Relaxed structures: Co4Pd

Films of Co4Pd with (11-20) faces were cut to different thicknesses. Each has the bulk's composition, and bare surfaces. Indices refer to the conventional cell of the ordered crystal (R-3m). On the cubic axes of the simpler crystal in which Co and Pd aren't told apart, (11-20) is of the type {110}. The in-plane lattice was held at the bulk's, and all atoms relaxed.

Co4Pd (R-3m), spin-polarized, relaxed in r2SCAN:
{"group": "R-3m", "cell": {"a": 2.566, "c": 30.961}, "sites": [["Co", "6c", 0, 0, 0.1991], ["Co", "6c", 0, 0, 0.4046], ["Pd", "3a", 0, 0, 0]]}

The (11-20) surface of Co4Pd (R-3m), 5.1 Å film, spin-polarized, relaxed in r2SCAN:
20
Lattice="10.4235 -0.0028 0 -0.6302 4.3985 0 0 0 16.8081" pbc="T T F"
Pd -0.315 2.199 6.258
Co 8.182 0.397 6.733
Co 1.611 3.998 6.733
Co 3.99 1.377 6.759
Co 5.804 3.019 6.759
Pd 0 0 7.684
Co 6.111 0.813 7.738
Co 1.899 1.823 7.677
Co 7.895 2.573 7.677
Co 3.682 3.583 7.738
Co 8.21 0.373 9.131
Co 3.997 1.383 9.07
Pd -0.315 2.199 9.124
Co 5.796 3.012 9.07
Co 1.583 4.022 9.131
Co 6.119 0.82 10.049
Co 3.675 3.576 10.049
Co 1.926 1.799 10.075
Co 7.867 2.597 10.075
Pd 0 0 10.55

The (11-20) surface of Co4Pd (R-3m), 5.1 Å film, spin-polarized, relaxed in PBEsol:
20
Lattice="10.3344 0 0 -0.6237 4.3528 0 0 0 16.8081" pbc="T T F"
Pd -0.312 2.176 6.31
Co 8.094 0.358 6.718
Co 3.965 1.325 6.748
Co 5.746 3.028 6.748
Co 1.617 3.994 6.718
Pd 0 0 7.689
Co 6.068 0.848 7.745
Co 1.89 1.816 7.714
Co 7.821 2.537 7.714
Co 3.643 3.504 7.745
Co 8.133 0.361 9.094
Co 3.955 1.328 9.063
Pd -0.312 2.176 9.119
Co 5.756 3.025 9.063
Co 1.578 3.992 9.094
Co 6.058 0.852 10.06
Co 1.929 1.818 10.09
Co 7.782 2.535 10.09
Co 3.653 3.501 10.06
Pd 0 0 10.498

The (11-20) surface of Co4Pd (R-3m), 6.3 Å film, spin-polarized, relaxed in r2SCAN:
25
Lattice="10.4235 -0.0028 0 -0.6302 4.3985 0 0 0 18.0775" pbc="T T F"
Pd -0.315 2.199 6.252
Co 8.133 0.407 6.684
Co 3.993 1.358 6.746
Co 5.8 3.037 6.746
Co 1.66 3.989 6.684
Pd 0 0 7.612
Co 1.9 1.781 7.727
Co 7.893 2.615 7.727
Co 6.108 0.854 7.799
Co 3.685 3.542 7.799
Co 8.174 0.354 9.039
Co 3.978 1.352 9.039
Pd -0.315 2.199 9.039
Co 5.815 3.044 9.039
Co 1.62 4.042 9.039
Co 6.108 0.854 10.278
Co 3.685 3.542 10.278
Co 1.9 1.781 10.35
Co 7.893 2.615 10.35
Pd 0 0 10.466
Co 3.993 1.358 11.332
Co 5.8 3.037 11.332
Co 8.133 0.407 11.394
Co 1.66 3.989 11.394
Pd -0.315 2.199 11.825

The (11-20) surface of Co4Pd (R-3m), 6.3 Å film, spin-polarized, relaxed in PBEsol:
25
Lattice="10.3344 0 0 -0.6237 4.3528 0 0 0 18.0775" pbc="T T F"
Pd -0.312 2.176 6.29
Co 8.063 0.402 6.699
Co 3.977 1.316 6.735
Co 5.734 3.037 6.735
Co 1.648 3.951 6.699
Pd 0 0 7.625
Co 1.915 1.775 7.743
Co 7.796 2.578 7.743
Co 6.056 0.852 7.795
Co 3.655 3.501 7.795
Co 8.113 0.375 9.039
Co 3.932 1.327 9.039
Pd -0.312 2.176 9.039
Co 5.778 3.025 9.039
Co 1.598 3.978 9.039
Co 6.056 0.852 10.282
Co 1.915 1.775 10.334
Co 7.796 2.578 10.334
Co 3.655 3.501 10.282
Pd 0 0 10.452
Co 3.977 1.316 11.342
Co 5.734 3.037 11.342
Co 8.063 0.402 11.379
Co 1.648 3.951 11.379
Pd -0.312 2.176 11.788

The (11-20) surface of Co4Pd (R-3m), 7.6 Å film, spin-polarized, relaxed in r2SCAN:
30
Lattice="10.4235 -0.0028 0 -0.6302 4.3985 0 0 0 19.3469" pbc="T T F"
Pd -0.315 2.199 6.181
Co 8.145 0.409 6.712
Co 1.648 3.986 6.712
Co 4.003 1.345 6.796
Co 5.79 3.05 6.796
Pd 0 0 7.58
Co 1.901 1.788 7.708
Co 7.892 2.607 7.708
Co 6.115 0.859 7.81
Co 3.679 3.537 7.81
Pd -0.315 2.199 8.964
Co 8.172 0.367 9.092
Co 3.996 1.337 9.089
Co 5.797 3.059 9.089
Co 1.622 4.029 9.092
Co 6.112 0.859 10.258
Co 1.937 1.829 10.255
Co 7.856 2.566 10.255
Co 3.681 3.536 10.258
Pd 0 0 10.383
Co 3.994 1.337 11.536
Co 5.8 3.058 11.536
Co 8.208 0.408 11.639
Co 1.586 3.988 11.639
Pd -0.315 2.199 11.766
Co 6.105 0.851 12.551
Co 1.963 1.787 12.635
Co 7.83 2.609 12.635
Co 3.688 3.544 12.551
Pd 0 0 13.166

The (11-20) surface of Co4Pd (R-3m), 7.6 Å film, spin-polarized, relaxed in PBEsol:
30
Lattice="10.3344 0 0 -0.6237 4.3528 0 0 0 19.3469" pbc="T T F"
Pd -0.312 2.176 6.238
Co 8.065 0.406 6.72
Co 1.646 3.947 6.72
Co 3.984 1.311 6.773
Co 5.726 3.042 6.773
Pd 0 0 7.598
Co 1.918 1.768 7.729
Co 7.793 2.585 7.729
Co 6.061 0.853 7.811
Co 3.65 3.5 7.811
Pd -0.312 2.176 8.975
Co 8.107 0.376 9.072
Co 3.941 1.317 9.076
Co 5.769 3.036 9.076
Co 1.604 3.977 9.072
Co 6.081 0.86 10.271
Co 1.916 1.801 10.275
Co 7.795 2.552 10.275
Co 3.629 3.493 10.271
Pd 0 0 10.372
Co 3.962 1.323 11.536
Co 5.749 3.03 11.536
Co 8.105 0.408 11.618
Co 1.606 3.944 11.618
Pd -0.312 2.176 11.749
Co 6.038 0.865 12.574
Co 1.958 1.77 12.627
Co 7.753 2.583 12.627
Co 3.672 3.487 12.574
Pd 0 0 13.109

The (11-20) surface of Co4Pd (R-3m), 8.9 Å film, spin-polarized, relaxed in r2SCAN:
35
Lattice="10.4235 -0.0028 0 -0.6302 4.3985 0 0 0 20.6162" pbc="T T F"
Pd -0.315 2.199 6.173
Co 8.125 0.418 6.691
Co 1.668 3.978 6.691
Co 4.01 1.346 6.788
Co 5.783 3.05 6.788
Pd 0 0 7.532
Co 1.906 1.78 7.72
Co 7.888 2.616 7.72
Co 6.108 0.863 7.821
Co 3.685 3.533 7.821
Pd -0.315 2.199 8.938
Co 8.159 0.388 9.061
Co 3.989 1.344 9.085
Co 5.805 3.051 9.085
Co 1.634 4.008 9.061
Pd 0 0 10.308
Co 6.113 0.863 10.308
Co 1.942 1.809 10.308
Co 7.851 2.587 10.308
Co 3.681 3.533 10.308
Co 3.989 1.344 11.531
Co 5.805 3.051 11.531
Co 8.159 0.388 11.556
Co 1.634 4.008 11.556
Pd -0.315 2.199 11.679
Co 6.108 0.863 12.795
Co 3.685 3.533 12.795
Co 1.906 1.78 12.896
Co 7.888 2.616 12.896
Pd 0 0 13.084
Co 4.01 1.346 13.828
Co 5.783 3.05 13.828
Co 8.125 0.418 13.925
Co 1.668 3.978 13.925
Pd -0.315 2.199 14.443

The (11-20) surface of Co4Pd (R-3m), 8.9 Å film, spin-polarized, relaxed in PBEsol:
35
Lattice="10.3344 0 0 -0.6237 4.3528 0 0 0 20.6162" pbc="T T F"
Pd -0.312 2.176 6.232
Co 8.049 0.417 6.722
Co 1.662 3.935 6.722
Co 3.987 1.31 6.781
Co 5.724 3.043 6.781
Pd 0 0 7.562
Co 6.054 0.853 7.832
Co 1.925 1.758 7.752
Co 7.785 2.595 7.752
Co 3.657 3.499 7.832
Pd -0.312 2.176 8.953
Co 8.097 0.393 9.058
Co 3.94 1.319 9.084
Co 5.77 3.033 9.084
Co 1.614 3.96 9.058
Pd 0 0 10.308
Co 6.07 0.855 10.308
Co 1.923 1.794 10.308
Co 7.787 2.558 10.308
Co 3.641 3.498 10.308
Co 3.94 1.319 11.533
Co 5.77 3.033 11.533
Co 8.097 0.393 11.558
Co 1.614 3.96 11.558
Pd -0.312 2.176 11.663
Co 6.054 0.853 12.784
Co 3.657 3.499 12.784
Co 1.925 1.758 12.864
Co 7.785 2.595 12.864
Pd 0 0 13.054
Co 3.987 1.31 13.835
Co 5.724 3.043 13.835
Co 8.049 0.417 13.894
Co 1.662 3.935 13.894
Pd -0.312 2.176 14.385
